Relaxed structures: MgZn3O4

One point defect at a time was put into MgZn3O4: O vacancy (next to 2 Mg and 4 Zn); O vacancy (next to 6 Zn); Zn vacancy (site 1 of 3). The perfect cell has 32 atoms. Its lattice was held, and the atoms relaxed.

MgZn3O4 (P21/m), relaxed in r2SCAN+D4:
{"group": "P2_1/m", "cell": {"a": 5.189, "b": 3.002, "c": 9.945, "beta": 99.98}, "sites": [["Mg", "2e", 0.1259, 0.75, 0.1257], ["O", "2e", 0.0024, 0.25, 0.2471], ["O", "2e", 0.2436, 0.25, 0.0017], ["O", "2e", 0.2496, 0.75, 0.5005], ["O", "2e", 0.4974, 0.75, 0.2481], ["Zn", "2e", 0.1257, 0.25, 0.627], ["Zn", "2e", 0.3753, 0.75, 0.8771], ["Zn", "2e", 0.3755, 0.25, 0.3754]]}

A neutral O vacancy (next to 2 Mg and 4 Zn) in MgZn3O4 (P21/m), 32-atom cell, relaxed in r2SCAN:
31
Lattice="-5.2031 3.0094 -0.0013 5.2031 3.0094 0.0013 1.732 3.0094 -9.8226" pbc="T T T"
O 2.963 3.762 -9.773
O 0.461 5.263 -9.819
O 0.461 8.279 -9.819
Mg 2.218 5.344 -8.657
Mg 2.218 8.198 -8.657
Zn -0.459 6.771 -8.606
Zn -0.159 3.762 -8.388
O 3.795 5.234 -7.376
O -1.409 5.299 -7.377
O 1.299 6.771 -7.419
Zn 0.466 2.344 -6.219
Zn 0.466 5.18 -6.219
Zn 3.057 3.762 -6.11
Zn 3.009 6.771 -6.13
O -0.404 6.771 -4.962
O 2.145 2.27 -4.909
O -0.484 3.762 -4.88
O 2.145 5.253 -4.909
Zn 1.284 3.762 -3.653
Zn -1.303 5.276 -3.696
Zn 3.9 5.256 -3.695
Zn 1.28 6.771 -3.672
O 3.052 3.762 -2.455
O 0.404 2.254 -2.428
O -2.19 3.762 -2.414
O 0.404 5.27 -2.428
Mg -0.453 3.762 -1.257
Zn 2.173 2.273 -1.198
Mg 4.757 3.762 -1.228
Zn 2.173 5.25 -1.198
O 1.266 3.762 -0.039

A neutral O vacancy (next to 2 Mg and 4 Zn) in MgZn3O4 (P21/m), 32-atom cell, relaxed in PBEsol:
31
Lattice="-5.2005 3.0112 -0.0026 5.2005 3.0112 0.0026 1.7286 3.0112 -9.8218" pbc="T T T"
O 2.961 3.764 -9.771
O 0.455 5.266 -9.817
O 0.455 8.284 -9.817
Mg 2.215 5.343 -8.649
Zn -0.458 6.775 -8.607
Mg 2.215 8.207 -8.649
Zn -0.171 3.764 -8.394
O 3.796 5.236 -7.368
O -1.405 5.304 -7.371
O 1.295 6.775 -7.414
Zn 0.466 2.35 -6.223
Zn 0.466 5.178 -6.223
Zn 3.051 3.764 -6.107
Zn 3.007 6.775 -6.125
O -0.402 6.775 -4.965
O 2.141 2.272 -4.91
O -0.485 3.764 -4.879
O 2.141 5.256 -4.91
Zn 1.283 3.764 -3.651
Zn -1.302 5.282 -3.7
Zn 3.898 5.257 -3.698
Zn 1.278 6.775 -3.672
O 3.048 3.764 -2.459
O 0.404 2.255 -2.43
O -2.196 3.764 -2.416
O 0.404 5.273 -2.43
Mg -0.454 3.764 -1.26
Zn -3.029 2.243 -1.199
Zn 2.171 2.273 -1.197
Mg 4.754 3.764 -1.23
O 1.273 3.764 -0.036

A neutral O vacancy (next to 2 Mg and 4 Zn) in MgZn3O4 (P21/m), 32-atom cell, relaxed in r2SCAN+D4:
31
Lattice="-5.1894 3.0019 -0.0016 5.1894 3.0019 0.0016 1.7267 3.0019 -9.7941" pbc="T T T"
O 0.46 5.25 -9.791
O 0.46 8.258 -9.791
O 2.953 3.752 -9.744
Mg 2.21 5.329 -8.63
Zn -0.459 6.754 -8.581
Mg 2.21 8.179 -8.63
Zn -0.165 3.752 -8.369
O 3.785 5.222 -7.355
O -1.405 5.285 -7.356
O 1.295 6.754 -7.397
Zn 0.466 2.341 -6.204
Zn 0.466 5.164 -6.204
Zn 3.043 3.752 -6.095
Zn 3 6.754 -6.111
O 2.138 2.264 -4.894
O -0.481 3.752 -4.867
O 2.138 5.24 -4.894
O -0.404 6.754 -4.949
Zn 3.89 5.243 -3.685
Zn -1.299 5.264 -3.686
Zn 1.276 6.754 -3.662
Zn 1.28 3.752 -3.641
O 0.403 2.248 -2.419
O -2.182 3.752 -2.407
O 3.045 3.752 -2.447
O 0.403 5.256 -2.419
Mg -0.451 3.752 -1.252
Zn -3.022 2.236 -1.196
Zn 2.168 2.267 -1.194
Mg 4.745 3.752 -1.224
O 1.265 3.752 -0.035

A neutral O vacancy (next to 6 Zn) in MgZn3O4 (P21/m), 32-atom cell, relaxed in r2SCAN:
31
Lattice="-5.2031 3.0094 -0.0013 5.2031 3.0094 0.0013 1.732 3.0094 -9.8226" pbc="T T T"
O 2.993 3.762 -9.813
O 2.993 6.771 -9.796
Mg 2.16 5.249 -8.572
Mg -3.043 5.284 -8.573
Zn -0.445 6.771 -8.621
Zn 4.754 6.771 -8.626
O 1.252 3.762 -7.432
O -1.332 5.28 -7.363
O 3.871 5.253 -7.362
O 1.293 6.771 -7.394
Zn 0.46 2.304 -6.192
Zn 0.46 5.219 -6.192
Zn 3.006 6.771 -6.136
Zn 3.391 3.762 -5.911
O 2.063 2.228 -4.909
O -0.478 3.762 -4.915
O 2.063 5.296 -4.909
Zn 1.288 3.762 -3.675
Zn 3.937 5.192 -3.745
Zn -1.266 5.341 -3.746
Zn -3.858 3.762 -3.632
O -2.14 3.762 -2.471
O 0.406 2.244 -2.441
O 3.013 3.762 -2.425
O 0.406 5.28 -2.441
Zn -3.034 2.263 -1.21
Zn 2.169 2.251 -1.209
Mg -0.447 3.762 -1.247
Mg 4.753 3.762 -1.23
O -1.274 2.265 -0.028
O -1.274 5.259 -0.028

A neutral O vacancy (next to 6 Zn) in MgZn3O4 (P21/m), 32-atom cell, relaxed in PBEsol:
31
Lattice="-5.2005 3.0112 -0.0026 5.2005 3.0112 0.0026 1.7286 3.0112 -9.8218" pbc="T T T"
O 2.992 3.764 -9.813
O 2.995 6.775 -9.791
Mg -3.042 5.288 -8.568
Mg 2.158 5.252 -8.566
Zn -0.445 6.775 -8.623
Zn 4.75 6.775 -8.628
O 1.239 3.764 -7.435
O -1.332 5.288 -7.354
O 3.868 5.251 -7.351
O 1.287 6.775 -7.391
Zn 0.455 2.307 -6.194
Zn 0.455 5.221 -6.194
Zn 3.002 6.775 -6.13
Zn 3.4 3.764 -5.896
O 2.049 2.228 -4.913
O -0.486 3.764 -4.911
O 2.049 5.3 -4.913
Zn -1.26 5.35 -3.752
Zn 1.291 3.764 -3.676
Zn 3.94 5.189 -3.749
Zn -3.855 3.764 -3.632
O -2.138 3.764 -2.479
O 0.408 2.245 -2.444
O 3.006 3.764 -2.425
O 0.408 5.283 -2.444
Mg -0.446 3.764 -1.254
Zn 2.17 2.25 -1.208
Zn -3.031 2.267 -1.211
Mg 4.75 3.764 -1.232
O -1.274 2.268 -0.029
O -1.274 5.26 -0.029

A neutral O vacancy (next to 6 Zn) in MgZn3O4 (P21/m), 32-atom cell, relaxed in r2SCAN+D4:
31
Lattice="-5.1894 3.0019 -0.0016 5.1894 3.0019 0.0016 1.7267 3.0019 -9.7941" pbc="T T T"
O 2.984 3.752 -9.784
O 2.984 6.754 -9.768
Zn -0.444 6.754 -8.597
Zn 4.744 6.754 -8.599
Mg 2.154 5.236 -8.547
Mg -3.035 5.27 -8.549
O 1.257 3.752 -7.402
O 1.289 6.754 -7.373
O 3.861 5.241 -7.343
O -1.329 5.265 -7.345
Zn 0.454 2.292 -6.17
Zn 0.454 5.213 -6.17
Zn 2.999 6.754 -6.119
Zn 3.361 3.752 -5.903
O 2.061 2.224 -4.895
O -0.475 3.752 -4.901
O 2.061 5.281 -4.895
Zn 1.284 3.752 -3.662
Zn 3.929 5.175 -3.737
Zn -1.26 5.331 -3.738
Zn -3.852 3.752 -3.624
O -2.134 3.752 -2.464
O 0.405 2.239 -2.433
O 3.008 3.752 -2.418
O 0.405 5.266 -2.433
Zn 2.164 2.245 -1.206
Zn -3.025 2.258 -1.208
Mg -0.446 3.752 -1.244
Mg 4.741 3.752 -1.225
O -1.268 2.258 -0.027
O -1.268 5.246 -0.027

A neutral Zn vacancy (site 1 of 3) in MgZn3O4 (P21/m), 32-atom cell, spin-polarized, relaxed in r2SCAN:
31
Lattice="-5.2031 3.0094 -0.0013 5.2031 3.0094 0.0013 1.732 3.0094 -9.8226" pbc="T T T"
O 3.001 3.762 -9.797
O 3.017 6.771 -9.809
Zn 4.771 6.771 -8.637
Mg 2.179 5.243 -8.535
Mg -3.024 5.29 -8.537
Zn -0.481 6.771 -8.526
O 1.206 3.762 -7.46
O -1.258 5.188 -7.452
O 3.945 5.345 -7.451
O 1.324 6.771 -7.384
Zn 0.435 5.268 -6.155
Zn 5.639 5.265 -6.154
Zn -2.166 3.762 -6.145
O -0.441 3.762 -4.913
O -3.09 5.184 -4.831
O 2.113 5.349 -4.83
O -0.346 6.771 -4.84
Zn 3.878 5.228 -3.768
Zn -1.325 5.305 -3.77
Zn 1.337 3.762 -3.742
Zn -3.907 3.762 -3.635
O 3.048 3.762 -2.451
O 0.422 2.259 -2.417
O -2.148 3.762 -2.432
O 0.422 5.265 -2.417
Zn -3.034 2.263 -1.213
Zn 2.169 2.251 -1.212
Mg -0.435 3.762 -1.238
Mg 4.765 3.762 -1.234
O -1.273 2.257 -0.024
O -1.273 5.267 -0.024

A neutral Zn vacancy (site 1 of 3) in MgZn3O4 (P21/m), 32-atom cell, spin-polarized, relaxed in PBEsol:
31
Lattice="-5.2005 3.0112 -0.0026 5.2005 3.0112 0.0026 1.7286 3.0112 -9.8218" pbc="T T T"
O 2.997 3.764 -9.798
O 3.008 6.775 -9.816
Zn 4.77 6.775 -8.628
Mg 2.179 5.244 -8.526
Mg -3.021 5.296 -8.529
Zn -0.482 6.775 -8.522
O 1.21 3.764 -7.448
O -1.255 5.193 -7.441
O 3.946 5.347 -7.439
O 1.324 6.775 -7.382
Zn 0.438 5.267 -6.161
Zn 5.639 5.273 -6.158
Zn -2.163 3.764 -6.144
O -0.442 3.764 -4.906
O -3.086 5.189 -4.837
O 2.115 5.35 -4.835
O -0.343 6.775 -4.842
Zn 3.875 5.229 -3.772
Zn -1.326 5.311 -3.775
Zn 1.335 3.764 -3.743
Zn -3.904 3.764 -3.64
O 3.04 3.764 -2.455
O 0.418 2.263 -2.423
O -2.155 3.764 -2.436
O 0.418 5.265 -2.423
Zn -3.037 2.263 -1.209
Zn 2.164 2.254 -1.206
Mg -0.44 3.764 -1.24
Mg 4.759 3.764 -1.236
O -1.278 2.262 -0.025
O -1.278 5.266 -0.025

A neutral Zn vacancy (site 1 of 3) in MgZn3O4 (P21/m), 32-atom cell, spin-polarized, relaxed in r2SCAN+D4:
31
Lattice="-5.1894 3.0019 -0.0016 5.1894 3.0019 0.0016 1.7267 3.0019 -9.7941" pbc="T T T"
O 2.992 3.752 -9.768
O 3.008 6.754 -9.78
Zn 4.757 6.754 -8.611
Mg 2.173 5.229 -8.51
Mg -3.017 5.277 -8.511
Zn -0.481 6.754 -8.5
O 1.204 3.752 -7.437
O -1.258 5.177 -7.427
O 3.932 5.33 -7.425
O 1.32 6.754 -7.365
Zn -2.16 3.752 -6.128
Zn 0.434 5.255 -6.137
Zn 5.623 5.251 -6.135
O -0.439 3.752 -4.898
O -3.081 5.173 -4.821
O 2.108 5.334 -4.819
O -0.348 6.754 -4.829
Zn 3.867 5.215 -3.758
Zn -1.322 5.292 -3.759
Zn 1.333 3.752 -3.733
Zn -3.897 3.752 -3.626
O 0.42 2.254 -2.41
O -2.14 3.752 -2.426
O 3.04 3.752 -2.443
O 0.42 5.251 -2.41
Zn 2.163 2.245 -1.208
Zn -3.026 2.258 -1.21
Mg -0.434 3.752 -1.234
Mg 4.753 3.752 -1.23
O -1.268 2.252 -0.023
O -1.268 5.253 -0.023
